Relaxed structures: TlGeSbI6

In TlGeSbI6, every Tl atom was replaced by Rb, In or Cs. Each began in the structure of TlGeSbI6, and the atoms and the lattice relaxed within its symmetry.

TlGeSbI6 (P312), relaxed in r2SCAN+SOC (our DFT code):
{"group": "P312", "cell": {"a": 7.709, "c": 7.623}, "sites": [["Ge", "1c", "1/3", "2/3", 0], ["I", "6l", 0.0031, 0.365, 0.232], ["Sb", "1e", "2/3", "1/3", 0], ["Tl", "1b", 0, 0, 0.5]]}

RbGeSbI6 (P312), relaxed in PBEsol (our DFT code):
{"group": "P312", "cell": {"a": 7.646, "c": 8.058}, "sites": [["Ge", "1c", "1/3", "2/3", 0], ["I", "6l", 0.0041, 0.3721, 0.2183], ["Rb", "1b", 0, 0, 0.5], ["Sb", "1e", "2/3", "1/3", 0]]}

RbGeSbI6 (P312), relaxed in r2SCAN+SOC (our DFT code):
{"group": "P312", "cell": {"a": 7.765, "c": 8.122}, "sites": [["Ge", "1c", "1/3", "2/3", 0], ["I", "6l", 0.0029, 0.3702, 0.2178], ["Rb", "1b", 0, 0, 0.5], ["Sb", "1e", "2/3", "1/3", 0]]}

RbGeSbI6 (P312), relaxed in vdW-DF2 (SIESTA) (doubtful: it relaxed to a cell whose proportions differ from the given one's by over 8%):
{"group": "P312", "cell": {"a": 8.004, "c": 7.533}, "sites": [["Ge", "1c", "1/3", "2/3", 0], ["I", "6l", 0.0028, 0.3794, 0.2486], ["Rb", "1b", 0, 0, 0.5], ["Sb", "1e", "2/3", "1/3", 0]]}

InGeSbI6 (P312), relaxed in PBEsol (our DFT code):
{"group": "P312", "cell": {"a": 7.547, "c": 7.413}, "sites": [["Ge", "1c", "1/3", "2/3", 0], ["I", "6l", 0.0044, 0.361, 0.237], ["In", "1b", 0, 0, 0.5], ["Sb", "1e", "2/3", "1/3", 0]]}

InGeSbI6 (P312), relaxed in r2SCAN+SOC (our DFT code):
{"group": "P312", "cell": {"a": 7.675, "c": 7.592}, "sites": [["Ge", "1c", "1/3", "2/3", 0], ["I", "6l", 0.0032, 0.361, 0.233], ["In", "1b", 0, 0, 0.5], ["Sb", "1e", "2/3", "1/3", 0]]}

InGeSbI6 (P312), relaxed in vdW-DF2 (SIESTA):
{"group": "P312", "cell": {"a": 7.971, "c": 7.429}, "sites": [["Ge", "1c", "1/3", "2/3", 0], ["I", "6l", 0.0029, 0.3699, 0.2491], ["In", "1b", 0, 0, 0.5], ["Sb", "1e", "2/3", "1/3", 0]]}

CsGeSbI6 (P312), relaxed in r2SCAN+SOC (our DFT code):
{"group": "P312", "cell": {"a": 7.723, "c": 8.846}, "sites": [["Cs", "1b", 0, 0, 0.5], ["Ge", "1c", "1/3", "2/3", 0], ["I", "6l", 0.003, 0.3646, 0.199], ["Sb", "1e", "2/3", "1/3", 0]]}

CsGeSbI6 (P312), relaxed in vdW-DF2 (SIESTA) (doubtful: it relaxed to a cell whose proportions differ from the given one's by over 8%):
{"group": "P312", "cell": {"a": 8.094, "c": 7.713}, "sites": [["Cs", "1b", 0, 0, 0.5], ["Ge", "1c", "1/3", "2/3", 0], ["I", "6l", 0.0025, 0.3952, 0.2472], ["Sb", "1e", "2/3", "1/3", 0]]}

CsGeSbI6 (P312), held on the lattice of TlGeSbI6, relaxed in r2SCAN (our DFT code):
{"group": "P312", "cell": {"a": 7.71, "c": 7.65}, "sites": [["Cs", "1b", 0, 0, 0.5], ["Ge", "1c", "1/3", "2/3", 0], ["I", "6l", 0.0038, 0.3908, 0.2361], ["Sb", "1e", "2/3", "1/3", 0]]}

CsGeSbI6 (P312), held on the lattice of TlGeSbI6, relaxed in PBEsol (our DFT code):
{"group": "P312", "cell": {"a": 7.596, "c": 7.445}, "sites": [["Cs", "1b", 0, 0, 0.5], ["Ge", "1c", "1/3", "2/3", 0], ["I", "6l", 0.0052, 0.3987, 0.2446], ["Sb", "1e", "2/3", "1/3", 0]]}

CsGeSbI6 (P312), held on the lattice of TlGeSbI6, relaxed in r2SCAN+SOC (our DFT code):
{"group": "P312", "cell": {"a": 7.708, "c": 7.626}, "sites": [["Cs", "1b", 0, 0, 0.5], ["Ge", "1c", "1/3", "2/3", 0], ["I", "6l", 0.0042, 0.3914, 0.2374], ["Sb", "1e", "2/3", "1/3", 0]]}

CsGeSbI6 (P312), held on the lattice of TlGeSbI6, relaxed in vdW-DF2 (SIESTA):
{"group": "P312", "cell": {"a": 7.98, "c": 7.448}, "sites": [["Cs", "1b", 0, 0, 0.5], ["Ge", "1c", "1/3", "2/3", 0], ["I", "6l", 0.0035, 0.3942, 0.2531], ["Sb", "1e", "2/3", "1/3", 0]]}
